Relaxed structures: SrAu2AgZn2

Films of SrAu2AgZn2 with (10-10) faces were cut to different thicknesses. Each has the bulk's composition, and bare surfaces. The in-plane lattice was held at the bulk's, and all atoms relaxed.

SrAu2AgZn2 (P-3m1), relaxed in optB88-vdW (SIESTA):
{"group": "P-3m1", "cell": {"a": 4.568, "c": 7.03}, "sites": [["Ag", "1b", 0, 0, 0.5], ["Au", "2d", "1/3", "2/3", 0.7147], ["Sr", "1a", 0, 0, 0], ["Zn", "2d", "1/3", "2/3", 0.3211]]}

The (10-10) surface of SrAu2AgZn2 (P-3m1), 3.9 Å film, relaxed in r2SCAN (our DFT code):
6
Lattice="4.4713 0 0 0 7.1706 0 0 0 15.5692" pbc="T T F"
Au 0 5.39 6.546
Zn 0 2.771 6.603
Sr 2.236 0 7.785
Ag 2.236 3.585 7.785
Au 0 1.781 9.023
Zn 0 4.4 8.966

The (10-10) surface of SrAu2AgZn2 (P-3m1), 3.9 Å film, relaxed in PBEsol (our DFT code):
6
Lattice="4.4499 0 0 0 7.0122 0 0 0 15.5692" pbc="T T F"
Au 0 5.271 6.54
Zn 0 2.674 6.607
Sr 2.225 0 7.785
Ag 2.225 3.506 7.785
Au 0 1.741 9.029
Zn 0 4.338 8.963

The (10-10) surface of SrAu2AgZn2 (P-3m1), 3.9 Å film, relaxed in optB88-vdW (SIESTA):
6
Lattice="4.5677 0 0 0 7.0322 0 0 0 15.5692" pbc="T T F"
Au 0 5.349 6.406
Zn 0 2.633 6.581
Sr 2.284 0 7.785
Ag 2.284 3.516 7.785
Zn 0 4.399 8.989
Au 0 1.683 9.164

The (10-10) surface of SrAu2AgZn2 (P-3m1), 7.7 Å film, relaxed in r2SCAN (our DFT code):
12
Lattice="4.4713 0 0 0 7.1706 0 0 0 19.4229" pbc="T T F"
Zn 0 2.635 6.575
Au 0 5.204 6.606
Sr 2.236 0.043 7.667
Ag 2.236 3.549 7.691
Au 0 2.054 9.117
Zn 0 4.874 9.141
Zn 2.236 2.296 10.282
Au 2.236 5.116 10.306
Ag 0 3.622 11.732
Sr 0 7.128 11.756
Au 2.236 1.966 12.817
Zn 2.236 4.536 12.848

The (10-10) surface of SrAu2AgZn2 (P-3m1), 7.7 Å film, relaxed in PBEsol (our DFT code):
12
Lattice="4.4499 0 0 0 7.0122 0 0 0 19.4229" pbc="T T F"
Zn 0 2.568 6.601
Au 0 5.116 6.601
Sr 2.225 0.05 7.679
Ag 2.225 3.51 7.724
Au 0 2.001 9.121
Zn 0 4.766 9.124
Zn 2.225 2.246 10.299
Au 2.225 5.011 10.302
Ag 0 3.502 11.699
Sr 0 6.962 11.743
Au 2.225 1.897 12.822
Zn 2.225 4.444 12.822

The (10-10) surface of SrAu2AgZn2 (P-3m1), 7.7 Å film, relaxed in optB88-vdW (SIESTA):
12
Lattice="4.5677 0 0 0 7.0322 0 0 0 19.4229" pbc="T T F"
Zn 0 2.547 6.5
Au 0 5.201 6.472
Ag 2.284 3.506 7.642
Sr 2.284 0.07 7.653
Au 0 1.984 9.149
Zn 0 4.789 9.061
Au 2.284 5.048 10.274
Zn 2.284 2.243 10.362
Ag 0 3.526 11.781
Sr 0 6.963 11.77
Zn 2.284 4.486 12.923
Au 2.284 1.831 12.951

The (10-10) surface of SrAu2AgZn2 (P-3m1), 11.6 Å film, relaxed in r2SCAN (our DFT code):
18
Lattice="4.4713 0 0 0 7.1706 0 0 0 23.2767" pbc="T T F"
Zn 0 2.626 6.633
Au 0 5.206 6.636
Sr 2.236 0.02 7.737
Ag 2.236 3.578 7.732
Au 0 1.951 9.106
Zn 0 4.792 9.15
Zn 2.236 2.308 10.323
Au 2.236 5.042 10.35
Sr 0 0 11.638
Ag 0 3.585 11.638
Au 2.236 2.128 12.926
Zn 2.236 4.862 12.953
Zn 0 2.379 14.127
Au 0 5.22 14.171
Ag 2.236 3.592 15.545
Sr 2.236 7.15 15.539
Au 0 1.965 16.64
Zn 0 4.545 16.644

The (10-10) surface of SrAu2AgZn2 (P-3m1), 11.6 Å film, relaxed in PBEsol (our DFT code):
18
Lattice="4.4499 0 0 0 7.0122 0 0 0 23.2767" pbc="T T F"
Zn 0 2.555 6.646
Au 0 5.108 6.642
Sr 2.225 0.025 7.757
Ag 2.225 3.521 7.76
Au 0 1.92 9.115
Zn 0 4.695 9.147
Zn 2.225 2.246 10.333
Au 2.225 4.939 10.358
Sr 0 0 11.638
Ag 0 3.506 11.638
Au 2.225 2.073 12.919
Zn 2.225 4.766 12.943
Zn 0 2.317 14.13
Au 0 5.092 14.162
Ag 2.225 3.491 15.517
Sr 2.225 6.987 15.52
Au 0 1.904 16.635
Zn 0 4.457 16.631

The (10-10) surface of SrAu2AgZn2 (P-3m1), 11.6 Å film, relaxed in optB88-vdW (SIESTA):
18
Lattice="4.5677 0 0 0 7.0322 0 0 0 23.2767" pbc="T T F"
Zn 0 2.531 6.511
Au 0 5.192 6.468
Ag 2.284 3.52 7.647
Sr 2.284 0.035 7.668
Zn 0 4.75 9.046
Au 0 1.914 9.074
Zn 2.284 2.223 10.316
Au 2.284 5.003 10.301
Sr 0 0 11.638
Ag 0 3.516 11.638
Au 2.284 2.029 12.975
Zn 2.284 4.809 12.96
Zn 0 2.282 14.23
Au 0 5.118 14.203
Ag 2.284 3.512 15.629
Sr 2.284 6.997 15.608
Au 0 1.841 16.809
Zn 0 4.501 16.765

The (10-10) surface of SrAu2AgZn2 (P-3m1), 15.4 Å film, relaxed in r2SCAN (our DFT code):
24
Lattice="4.4713 0 0 0 7.1706 0 0 0 27.1305" pbc="T T F"
Zn 0 2.642 6.612
Au 0 5.222 6.581
Sr 2.236 0.046 7.706
Ag 2.236 3.635 7.725
Au 0 1.992 9.103
Zn 0 4.832 9.109
Zn 2.236 2.328 10.321
Au 2.236 5.072 10.321
Ag 0 3.585 11.641
Sr 0 7.148 11.653
Au 2.236 2.081 12.903
Zn 2.236 4.809 12.91
Zn 0 2.361 14.221
Au 0 5.089 14.227
Sr 2.236 0.023 15.477
Ag 2.236 3.586 15.489
Au 0 2.099 16.809
Zn 0 4.842 16.809
Zn 2.236 2.339 18.021
Au 2.236 5.178 18.027
Ag 0 3.535 19.405
Sr 0 7.125 19.424
Au 2.236 1.949 20.55
Zn 2.236 4.528 20.519

The (10-10) surface of SrAu2AgZn2 (P-3m1), 15.4 Å film, relaxed in PBEsol (our DFT code):
24
Lattice="4.4499 0 0 0 7.0122 0 0 0 27.1305" pbc="T T F"
Zn 0 2.551 6.636
Au 0 5.107 6.606
Sr 2.225 0.034 7.737
Ag 2.225 3.556 7.759
Au 0 1.943 9.121
Zn 0 4.723 9.124
Zn 2.225 2.253 10.336
Au 2.225 4.953 10.339
Ag 0 3.497 11.648
Sr 0 6.986 11.669
Au 2.225 2.038 12.906
Zn 2.225 4.723 12.916
Zn 0 2.29 14.215
Au 0 4.974 14.224
Sr 2.225 0.026 15.461
Ag 2.225 3.515 15.483
Au 0 2.059 16.791
Zn 0 4.759 16.794
Zn 2.225 2.289 18.007
Au 2.225 5.069 18.009
Ag 0 3.456 19.371
Sr 0 6.978 19.393
Au 2.225 1.905 20.525
Zn 2.225 4.461 20.494

The (10-10) surface of SrAu2AgZn2 (P-3m1), 15.4 Å film, relaxed in optB88-vdW (SIESTA):
24
Lattice="4.5677 0 0 0 7.0322 0 0 0 27.1305" pbc="T T F"
Zn 0 2.496 6.432
Au 0 5.171 6.408
Sr 2.284 0.04 7.605
Ag 2.284 3.539 7.62
Au 0 1.937 9.025
Zn 0 4.784 9
Au 2.284 5.027 10.249
Zn 2.284 2.244 10.255
Ag 0 3.522 11.611
Sr 0 7.018 11.618
Au 2.284 2.007 12.888
Zn 2.284 4.781 12.894
Zn 0 2.251 14.237
Au 0 5.025 14.242
Sr 2.284 0.014 15.513
Ag 2.284 3.51 15.52
Au 0 2.005 16.882
Zn 0 4.789 16.876
Zn 2.284 2.248 18.13
Au 2.284 5.095 18.106
Ag 0 3.493 19.51
Sr 0 6.993 19.525
Au 2.284 1.861 20.722
Zn 2.284 4.536 20.699
